Relaxed structures: TiSn2NbS8

In TiSn2NbS8, one Sn atom in 6 (site 2 of 2) was replaced by In or Bi. All runs used one cell of 36 atoms, in which the atoms and the lattice relaxed.

In substituting for Sn (site 2 of 2) in TiSn2NbS8 (P3m1), 1 in 6, relaxed in PBE+D3(BJ) (VASP):
{"group": "P31m", "cell": {"a": 6.079, "c": 22.823}, "sites": [["In", "1a", 0, 0, 0.7448], ["Nb", "1a", 0, 0, 0.4963], ["Nb", "2b", "1/3", "2/3", 0.496], ["S", "3c", 0, 0.3333, 0.3146], ["S", "3c", 0, 0.3336, 0.5604], ["S", "3c", 0, 0.334, 0.0729], ["S", "3c", 0, 0.341, 0.8115], ["S", "3c", 0, 0.6625, 0.6757], ["S", "3c", 0, 0.6667, 0.1948], ["S", "3c", 0, 0.6668, 0.4316], ["S", "3c", 0, 0.6675, 0.9386], ["Sn", "1a", 0, 0, 0.0058], ["Sn", "2b", "1/3", "2/3", 0.0054], ["Sn", "2b", "1/3", "2/3", 0.7435], ["Ti", "1a", 0, 0, 0.2543], ["Ti", "2b", "1/3", "2/3", 0.2543]]}

Bi substituting for Sn (site 2 of 2) in TiSn2NbS8 (P3m1), 1 in 6, relaxed in PBE+D3(BJ) (VASP):
{"group": "P31m", "cell": {"a": 6.116, "c": 22.937}, "sites": [["Bi", "1a", 0, 0, 0.7468], ["Nb", "1a", 0, 0, 0.494], ["Nb", "2b", "1/3", "2/3", 0.4939], ["S", "3c", 0, 0.3333, 0.3135], ["S", "3c", 0, 0.3335, 0.5576], ["S", "3c", 0, 0.3343, 0.0736], ["S", "3c", 0, 0.3569, 0.8138], ["S", "3c", 0, 0.651, 0.6756], ["S", "3c", 0, 0.6666, 0.4303], ["S", "3c", 0, 0.6667, 0.195], ["S", "3c", 0, 0.6679, 0.9405], ["Sn", "1a", 0, 0, 0.0075], ["Sn", "2b", "1/3", "2/3", 0.0068], ["Sn", "2b", "1/3", "2/3", 0.744], ["Ti", "1a", 0, 0, 0.254], ["Ti", "2b", "1/3", "2/3", 0.2541]]}
